Relaxed structures: Cu2MnSn

A uniaxial stress strained Cu2MnSn along [100]. Positive strain is tensile. Indices refer to the conventional cell of the ordered crystal (Ama2). On the hexagonal axes of the simpler crystal in which Mn and Cu aren't told apart, [100] is of the type <0001>. The atoms and the rest of the lattice relaxed, so that the only stress is the imposed one.

Cu2MnSn (Ama2), +0.5% uniaxial strain along [100], spin-polarized, not the ground state, relaxed in PBEsol (VASP):
{"group": "Ama2", "cell": {"a": 4.284, "b": 9.441, "c": 5.534}, "sites": [["Cu", "4b", 0.25, 0.0758, 0.2314], ["Cu", "4b", 0.25, 0.3408, 0.5054], ["Mn", "4b", 0.25, 0.0778, 0.7586], ["Sn", "4b", 0.25, 0.333, 0.0046]]}

Cu2MnSn (Ama2), +1% uniaxial strain along [100], spin-polarized, not the ground state, relaxed in PBEsol (VASP):
{"group": "Ama2", "cell": {"a": 4.305, "b": 9.427, "c": 5.529}, "sites": [["Cu", "4b", 0.25, 0.0758, 0.2314], ["Cu", "4b", 0.25, 0.3405, 0.5053], ["Mn", "4b", 0.25, 0.0782, 0.7586], ["Sn", "4b", 0.25, 0.3332, 0.0047]]}

Cu2MnSn (Ama2), +1.5% uniaxial strain along [100], spin-polarized, not the ground state, relaxed in PBEsol (VASP):
{"group": "Ama2", "cell": {"a": 4.327, "b": 9.416, "c": 5.526}, "sites": [["Cu", "4b", 0.25, 0.0759, 0.2315], ["Cu", "4b", 0.25, 0.3404, 0.5052], ["Mn", "4b", 0.25, 0.0787, 0.7586], ["Sn", "4b", 0.25, 0.3334, 0.0047]]}

Cu2MnSn (Ama2), +1.5% uniaxial strain along [100], other dimensions held, spin-polarized, not the ground state, relaxed in PBEsol (VASP):
{"group": "Ama2", "cell": {"a": 4.327, "b": 9.456, "c": 5.54}, "sites": [["Cu", "4b", 0.25, 0.0758, 0.2312], ["Cu", "4b", 0.25, 0.3408, 0.5052], ["Mn", "4b", 0.25, 0.0791, 0.759], ["Sn", "4b", 0.25, 0.3335, 0.0046]]}
